Relaxed structures: CCl3F3Si

A uniaxial stress strained CCl3F3Si along [100]. Positive strain is tensile. The atoms and the rest of the lattice relaxed, so that the only stress is the imposed one.

CCl3F3Si (C2/m), relaxed in r2SCAN+D3(BJ)-ATM (our DFT code):
{"group": "C2/m", "cell": {"a": 11.726, "b": 9.281, "c": 6.149, "beta": 93.79}, "sites": [["C", "4i", 0.1477, 0.5, 0.2415], ["Cl", "4i", 0.1708, 0, 0.3499], ["Cl", "8j", 0.1248, 0.1797, 0.8037], ["F", "4i", 0.1275, 0.5, 0.0224], ["F", "8j", 0.0954, 0.3831, 0.3181], ["Si", "4i", 0.1908, 0, 0.678]]}

CCl3F3Si (C2/m), +0.8% uniaxial strain along [100], relaxed in HSE06+D3 (VASP):
{"group": "C2/m", "cell": {"a": 11.963, "b": 9.356, "c": 6.319, "beta": 93.1}, "sites": [["C", "4i", 0.1493, 0.5, 0.2453], ["Cl", "4i", 0.1747, 0, 0.3592], ["Cl", "8j", 0.1265, 0.1773, 0.799], ["F", "4i", 0.1301, 0.5, 0.0324], ["F", "8j", 0.0978, 0.3839, 0.3206], ["Si", "4i", 0.1924, 0, 0.6773]]}

CCl3F3Si (C2/m), +0.8% uniaxial strain along [100], relaxed in rVV10 (our DFT code):
{"group": "C2/m", "cell": {"a": 11.741, "b": 9.101, "c": 6.068, "beta": 93.07}, "sites": [["C", "4i", 0.1479, 0.5, 0.2496], ["Cl", "4i", 0.1663, 0, 0.3416], ["Cl", "8j", 0.1235, 0.185, 0.8087], ["F", "4i", 0.1258, 0.5, 0.0248], ["F", "8j", 0.0955, 0.3789, 0.3311], ["Si", "4i", 0.1892, 0, 0.6767]]}

CCl3F3Si (C2/m), +0.8% uniaxial strain along [100], relaxed in r2SCAN+D3(BJ) (our DFT code):
{"group": "C2/m", "cell": {"a": 11.787, "b": 9.211, "c": 6.133, "beta": 93.47}, "sites": [["C", "4i", 0.1489, 0.5, 0.2451], ["Cl", "4i", 0.1688, 0, 0.3503], ["Cl", "8j", 0.125, 0.181, 0.8065], ["F", "4i", 0.1277, 0.5, 0.0259], ["F", "8j", 0.0973, 0.3822, 0.3235], ["Si", "4i", 0.1902, 0, 0.6788]]}

CCl3F3Si (C2/m), +0.8% uniaxial strain along [100], relaxed in r2SCAN+D3(BJ)-ATM (our DFT code):
{"group": "C2/m", "cell": {"a": 11.816, "b": 9.262, "c": 6.145, "beta": 94.31}, "sites": [["C", "4i", 0.1487, 0.5, 0.2397], ["Cl", "4i", 0.1706, 0, 0.3494], ["Cl", "8j", 0.1251, 0.1799, 0.8028], ["F", "4i", 0.1281, 0.5, 0.0202], ["F", "8j", 0.097, 0.3828, 0.316], ["Si", "4i", 0.1908, 0, 0.6781]]}

CCl3F3Si (C2/m), +1.6% uniaxial strain along [100], relaxed in HSE06+D3 (VASP):
{"group": "C2/m", "cell": {"a": 12.059, "b": 9.333, "c": 6.316, "beta": 93.7}, "sites": [["C", "4i", 0.1507, 0.5, 0.2439], ["Cl", "4i", 0.1733, 0, 0.3591], ["Cl", "8j", 0.1268, 0.1777, 0.7988], ["F", "4i", 0.1306, 0.5, 0.0307], ["F", "8j", 0.0999, 0.3836, 0.319], ["Si", "4i", 0.192, 0, 0.6775]]}

CCl3F3Si (C2/m), +1.6% uniaxial strain along [100], relaxed in rVV10 (our DFT code):
{"group": "C2/m", "cell": {"a": 11.834, "b": 9.076, "c": 6.065, "beta": 93.38}, "sites": [["C", "4i", 0.1489, 0.5, 0.2498], ["Cl", "4i", 0.1658, 0, 0.3409], ["Cl", "8j", 0.124, 0.1854, 0.8081], ["F", "4i", 0.1262, 0.5, 0.0249], ["F", "8j", 0.0971, 0.3786, 0.3314], ["Si", "4i", 0.1892, 0, 0.6763]]}

CCl3F3Si (C2/m), +1.6% uniaxial strain along [100], relaxed in r2SCAN+D3(BJ) (our DFT code):
{"group": "C2/m", "cell": {"a": 11.881, "b": 9.19, "c": 6.13, "beta": 93.87}, "sites": [["C", "4i", 0.15, 0.5, 0.2446], ["Cl", "4i", 0.1684, 0, 0.3493], ["Cl", "8j", 0.1254, 0.1813, 0.8055], ["F", "4i", 0.1283, 0.5, 0.0252], ["F", "8j", 0.099, 0.3819, 0.3229], ["Si", "4i", 0.1901, 0, 0.6782]]}

CCl3F3Si (C2/m), +1.6% uniaxial strain along [100], relaxed in r2SCAN+D3(BJ)-ATM (our DFT code):
{"group": "C2/m", "cell": {"a": 11.914, "b": 9.248, "c": 6.138, "beta": 95.39}, "sites": [["C", "4i", 0.1495, 0.5, 0.236], ["Cl", "4i", 0.1708, 0, 0.3466], ["Cl", "8j", 0.1255, 0.1801, 0.7988], ["F", "4i", 0.1285, 0.5, 0.0157], ["F", "8j", 0.0983, 0.3826, 0.311], ["Si", "4i", 0.1909, 0, 0.6763]]}

CCl3F3Si (C2/m), +2.4% uniaxial strain along [100], relaxed in HSE06+D3 (VASP):
{"group": "C2/m", "cell": {"a": 12.154, "b": 9.319, "c": 6.317, "beta": 94.01}, "sites": [["C", "4i", 0.1522, 0.5, 0.2445], ["Cl", "4i", 0.1721, 0, 0.3584], ["Cl", "8j", 0.127, 0.178, 0.7981], ["F", "4i", 0.1316, 0.5, 0.0313], ["F", "8j", 0.102, 0.3835, 0.3197], ["Si", "4i", 0.1914, 0, 0.6769]]}

CCl3F3Si (C2/m), +2.4% uniaxial strain along [100], relaxed in rVV10 (our DFT code):
{"group": "C2/m", "cell": {"a": 11.928, "b": 9.057, "c": 6.064, "beta": 93.75}, "sites": [["C", "4i", 0.1499, 0.5, 0.2496], ["Cl", "4i", 0.1654, 0, 0.34], ["Cl", "8j", 0.1245, 0.1857, 0.8071], ["F", "4i", 0.1267, 0.5, 0.0246], ["F", "8j", 0.0987, 0.3783, 0.3312], ["Si", "4i", 0.1892, 0, 0.6757]]}

CCl3F3Si (C2/m), +2.4% uniaxial strain along [100], relaxed in r2SCAN+D3(BJ) (our DFT code):
{"group": "C2/m", "cell": {"a": 11.975, "b": 9.167, "c": 6.127, "beta": 94.26}, "sites": [["C", "4i", 0.1512, 0.5, 0.2442], ["Cl", "4i", 0.168, 0, 0.3482], ["Cl", "8j", 0.1258, 0.1817, 0.8043], ["F", "4i", 0.1291, 0.5, 0.0246], ["F", "8j", 0.1007, 0.3816, 0.3224], ["Si", "4i", 0.1899, 0, 0.6776]]}

CCl3F3Si (C2/m), +2.4% uniaxial strain along [100], relaxed in r2SCAN+D3(BJ)-ATM (our DFT code):
{"group": "C2/m", "cell": {"a": 12.007, "b": 9.212, "c": 6.14, "beta": 95.39}, "sites": [["C", "4i", 0.1508, 0.5, 0.2387], ["Cl", "4i", 0.1697, 0, 0.3461], ["Cl", "8j", 0.1261, 0.1808, 0.7991], ["F", "4i", 0.1292, 0.5, 0.0186], ["F", "8j", 0.1003, 0.3822, 0.3143], ["Si", "4i", 0.1906, 0, 0.6757]]}

CCl3F3Si (C2/m), +2.4% uniaxial strain along [100], other dimensions held, relaxed in HSE06+D3 (VASP):
{"group": "C2/m", "cell": {"a": 12.154, "b": 9.359, "c": 6.335, "beta": 92.43}, "sites": [["C", "4i", 0.1526, 0.5, 0.2476], ["Cl", "4i", 0.1729, 0, 0.3637], ["Cl", "8j", 0.1269, 0.1773, 0.8039], ["F", "4i", 0.1327, 0.5, 0.036], ["F", "8j", 0.1022, 0.3839, 0.3245], ["Si", "4i", 0.1915, 0, 0.6804]]}

CCl3F3Si (C2/m), +2.4% uniaxial strain along [100], other dimensions held, relaxed in rVV10 (our DFT code):
{"group": "C2/m", "cell": {"a": 11.928, "b": 9.131, "c": 6.073, "beta": 92.88}, "sites": [["C", "4i", 0.1501, 0.5, 0.2512], ["Cl", "4i", 0.1658, 0, 0.3431], ["Cl", "8j", 0.1243, 0.1844, 0.8102], ["F", "4i", 0.1274, 0.5, 0.027], ["F", "8j", 0.0988, 0.3793, 0.3337], ["Si", "4i", 0.1892, 0, 0.6777]]}

CCl3F3Si (C2/m), +2.4% uniaxial strain along [100], other dimensions held, relaxed in r2SCAN+D3(BJ) (our DFT code):
{"group": "C2/m", "cell": {"a": 11.974, "b": 9.233, "c": 6.14, "beta": 93.09}, "sites": [["C", "4i", 0.1514, 0.5, 0.2465], ["Cl", "4i", 0.169, 0, 0.3518], ["Cl", "8j", 0.1257, 0.1805, 0.808], ["F", "4i", 0.1301, 0.5, 0.028], ["F", "8j", 0.1007, 0.3824, 0.3258], ["Si", "4i", 0.1901, 0, 0.6797]]}

CCl3F3Si (C2/m), +2.4% uniaxial strain along [100], other dimensions held, relaxed in r2SCAN+D3(BJ)-ATM (our DFT code):
{"group": "C2/m", "cell": {"a": 12.003, "b": 9.262, "c": 6.158, "beta": 93.29}, "sites": [["C", "4i", 0.1518, 0.5, 0.2452], ["Cl", "4i", 0.1689, 0, 0.3529], ["Cl", "8j", 0.1257, 0.18, 0.8075], ["F", "4i", 0.1306, 0.5, 0.0272], ["F", "8j", 0.1013, 0.3828, 0.3239], ["Si", "4i", 0.19, 0, 0.6801]]}
